Relaxed structures: Co2GaGe

Superlattices of Co2GaGe and Fe2GaGe were built with (001) interfaces. Each has n planes of Co and then n of Fe, and n was varied. Indices refer to the conventional cell of the ordered crystal (Fm-3m). Each stands free: its atoms and lattice relaxed, so the two kinds of layer share one in-plane lattice. The two pure crystals are given unstrained, in the same structure.

Co2GaGe (Fm-3m), spin-polarized, relaxed in PBEsol (GPAW):
{"group": "Fm-3m", "cell": {"a": 5.734}, "sites": [["Co", "8c", 0.25, 0.25, 0.25], ["Ga", "4a", 0, 0, 0], ["Ge", "4b", 0, 0, 0.5]]}

Fe2GaGe (Fm-3m), spin-polarized, relaxed in PBEsol (GPAW):
{"group": "Fm-3m", "cell": {"a": 5.713}, "sites": [["Fe", "8c", 0.25, 0.25, 0.25], ["Ga", "4a", 0, 0, 0], ["Ge", "4b", 0, 0, 0.5]]}
